Computed properties of CrMn3O6 (R3)

CrMn3O6 was modelled from CrFe3O6 (R3; itself made from Fe2O3 by substitution) by replacing Fe by Mn.

Structure relaxed by PBE in the program GPAW. Relaxed separately: the machine-learned potential PET-OMat-S.

Computing times, on virtual CPUs of a shared server
Method | k-points | One run
PBE (GPAW) | 8×8×8 | 5.3 min on 8 CPUs
TPSS (VASP) | 8×8×8 | not given
PET-OMat-S | n/a | under 1 s on 1 CPU
One run is the wall time to compute the 10-atom cell from scratch, at fixed geometry with those k-points, plus any analysis of its bands, orbitals and charges, which differs between methods.

A machine-learned potential finds that this structure, once disturbed, distorts and gains at least 5 meV per atom. The density of states is a broadened average over interpolated bands, and can be 20% or more from the value at the Fermi level itself. PBE often misses the gap of magnetic compounds like this one. The formation energy's elemental references include antiferromagnetic fcc Mn. Bulk CrMn3O6 was computed with one antiparallel order, which can lower its symmetry. At its relaxed geometry under PBE, the parallel order ends about 100 meV per magnetic atom higher, and no other order was tried.

The crystal is trigonal (R3). Its primitive cell in extended XYZ format, in Å:
10
Lattice="-2.5207 -1.4553 -4.5602 0 2.9106 -4.5602 2.5207 -1.4553 -4.5602" pbc="T T T"
O -1.016 -1.512 -7.934
O 1.818 -0.124 -7.934
O 0.834 -1.562 -5.757
O -1.77 0.059 -5.757
O 0.936 1.504 -5.757
O -0.801 1.636 -7.934
Cr 0 0 -11.549
Mn 0 0 -2.123
Mn 0 0 -4.86
Mn 0 0 -8.797

Property | PBE | PET-OMat-S
Formation energy (eV/atom) | −1.651 | n/a
Spin moment per atom (μB) | 0.30 | n/a
Volume per atom (Å³) | 10.04 | 10.69
Density of states at E_F (states/eV per atom) | 0.47 | n/a

It has no band gap in PBE, and the states at the Fermi level are mainly Mn d.

At 0 K, PET-OMat-S finds it unstable against strain.